Relaxed structures: PtNi3

In PtNi3, one Ni atom in 24 was replaced by Fe, Cu or Pd. All runs used one cell of 32 atoms, in which the atoms and the lattice relaxed.

PtNi3 (Pm-3m), spin-polarized, relaxed in HSE06:
{"group": "Pm-3m", "cell": {"a": 3.7}, "sites": [["Ni", "3c", 0, 0.5, 0.5], ["Pt", "1a", 0, 0, 0]]}

Fe substituting for Ni in PtNi3 (Pm-3m), 1 in 24, spin-polarized, relaxed in r2SCAN:
{"group": "P4/mmm", "cell": {"a": 7.249, "c": 7.266}, "sites": [["Fe", "1a", 0, 0, 0], ["Ni", "1b", 0, 0, 0.5], ["Ni", "1c", 0.5, 0.5, 0], ["Ni", "1d", 0.5, 0.5, 0.5], ["Ni", "2e", 0, 0.5, 0.5], ["Ni", "2f", 0, 0.5, 0], ["Ni", "8s", 0, 0.2493, 0.2506], ["Ni", "8t", 0.2496, 0.5, 0.2501], ["Pt", "4j", 0.2502, 0.2502, 0], ["Pt", "4k", 0.25, 0.25, 0.5]]}

Fe substituting for Ni in PtNi3 (Pm-3m), 1 in 24, spin-polarized, relaxed in PBEsol:
{"group": "P4/mmm", "cell": {"a": 7.202, "c": 7.208}, "sites": [["Fe", "1a", 0, 0, 0], ["Ni", "1b", 0, 0, 0.5], ["Ni", "1c", 0.5, 0.5, 0], ["Ni", "1d", 0.5, 0.5, 0.5], ["Ni", "2e", 0, 0.5, 0.5], ["Ni", "2f", 0, 0.5, 0], ["Ni", "8s", 0, 0.2491, 0.25], ["Ni", "8t", 0.2498, 0.5, 0.25], ["Pt", "4j", 0.25, 0.25, 0], ["Pt", "4k", 0.2499, 0.2499, 0.5]]}

Cu substituting for Ni in PtNi3 (Pm-3m), 1 in 24, spin-polarized, relaxed in r2SCAN:
{"group": "P4/mmm", "cell": {"a": 7.247, "c": 7.262}, "sites": [["Cu", "1a", 0, 0, 0], ["Ni", "1b", 0, 0, 0.5], ["Ni", "1c", 0.5, 0.5, 0], ["Ni", "1d", 0.5, 0.5, 0.5], ["Ni", "2e", 0, 0.5, 0.5], ["Ni", "2f", 0, 0.5, 0], ["Ni", "8s", 0, 0.2525, 0.2508], ["Ni", "8t", 0.2502, 0.5, 0.2509], ["Pt", "4j", 0.251, 0.251, 0], ["Pt", "4k", 0.2497, 0.2497, 0.5]]}

Cu substituting for Ni in PtNi3 (Pm-3m), 1 in 24, spin-polarized, relaxed in PBEsol:
{"group": "P4/mmm", "cell": {"a": 7.202, "c": 7.209}, "sites": [["Cu", "1a", 0, 0, 0], ["Ni", "1b", 0, 0, 0.5], ["Ni", "1c", 0.5, 0.5, 0], ["Ni", "1d", 0.5, 0.5, 0.5], ["Ni", "2e", 0, 0.5, 0.5], ["Ni", "2f", 0, 0.5, 0], ["Ni", "8s", 0, 0.2519, 0.2505], ["Ni", "8t", 0.25, 0.5, 0.2509], ["Pt", "4j", 0.2513, 0.2513, 0], ["Pt", "4k", 0.2497, 0.2497, 0.5]]}

Pd substituting for Ni in PtNi3 (Pm-3m), 1 in 24, spin-polarized, relaxed in r2SCAN:
{"group": "P4/mmm", "cell": {"a": 7.3, "c": 7.23}, "sites": [["Ni", "1b", 0, 0, 0.5], ["Ni", "1c", 0.5, 0.5, 0], ["Ni", "1d", 0.5, 0.5, 0.5], ["Ni", "2e", 0, 0.5, 0.5], ["Ni", "2f", 0, 0.5, 0], ["Ni", "8s", 0, 0.2566, 0.2509], ["Ni", "8t", 0.2514, 0.5, 0.2523], ["Pd", "1a", 0, 0, 0], ["Pt", "4j", 0.2556, 0.2556, 0], ["Pt", "4k", 0.2491, 0.2491, 0.5]]}

Pd substituting for Ni in PtNi3 (Pm-3m), 1 in 24, spin-polarized, relaxed in PBEsol:
{"group": "P4/mmm", "cell": {"a": 7.246, "c": 7.191}, "sites": [["Ni", "1b", 0, 0, 0.5], ["Ni", "1c", 0.5, 0.5, 0], ["Ni", "1d", 0.5, 0.5, 0.5], ["Ni", "2e", 0, 0.5, 0.5], ["Ni", "2f", 0, 0.5, 0], ["Ni", "8s", 0, 0.2555, 0.2512], ["Ni", "8t", 0.251, 0.5, 0.2524], ["Pd", "1a", 0, 0, 0], ["Pt", "4j", 0.2555, 0.2555, 0], ["Pt", "4k", 0.2494, 0.2494, 0.5]]}
